Orthorhombic CaAs2 from first principles

CaAs2 was modelled from CaAs2 (P21/m) by relaxing it anew from a structure of space group Cmcm.

Structure relaxed by r2SCAN in the program VASP. Relaxed separately: PBEsol (Quantum ESPRESSO) and the machine-learned potential SevenNet-0.

Computing times, on virtual CPUs of a shared Intel Xeon server
Method | k-points | One run
r2SCAN (VASP) | 9×8×8 | not given
r2SCAN (GPAW) | 9×8×8 | 3.2 min on 8 CPUs
PBEsol (Quantum ESPRESSO) | 9×8×8 | not given
HLE17 (VASP) | 9×8×8 | not given
HSE06 (VASP) | 8×8×8 | not given
SevenNet-0 | n/a | under 1 s on 1 CPU
One run is the wall time to compute the 6-atom cell from scratch, at fixed geometry with those k-points, plus any analysis of its bands, orbitals and charges, which differs between methods. HSE06 (VASP) takes its exact exchange from every second k-point along each axis.

A machine-learned potential finds that this structure, once disturbed, distorts and gains at least 46 meV per atom. The density of states is a broadened average over interpolated bands, and can be 20% or more from the value at the Fermi level itself.

Property | Method and value
Formation energy (eV/atom) | r2SCAN gives −0.808, PBEsol gives −0.732, SevenNet-0 gives −0.719
Volume per atom (Å³) | r2SCAN gives 22.49, PBEsol gives 21.43, SevenNet-0 gives 23.06
Density of states at E_F (states/eV per atom) | r2SCAN gives 0.18, PBEsol gives 0.21

It has no band gap in r2SCAN, and the states at the Fermi level are mainly As p. It has none in HSE06 either. With 12×11×11 k-points in place of 9×8×8, r2SCAN gives a density of states at E_F of 0.23 states/eV per atom.

At 0 K, SevenNet-0 finds it unstable, with imaginary vibration at the zone centre (down to 143i cm⁻¹). In r2SCAN another structure, of space group P21/m, lies 58 meV/atom lower.

data_CaAs2
_symmetry_space_group_name_H-M 'Cmcm'
_symmetry_Int_Tables_number 63
_cell_length_a 4.214
_cell_length_b 16.791
_cell_length_c 3.814
_cell_angle_alpha 90
_cell_angle_beta 90
_cell_angle_gamma 90
loop_
_atom_site_label
_atom_site_fract_x
_atom_site_fract_y
_atom_site_fract_z
Ca1 0 0.1127 0.75
As1 0 0.5493 0.25
As2 0 0.2552 0.25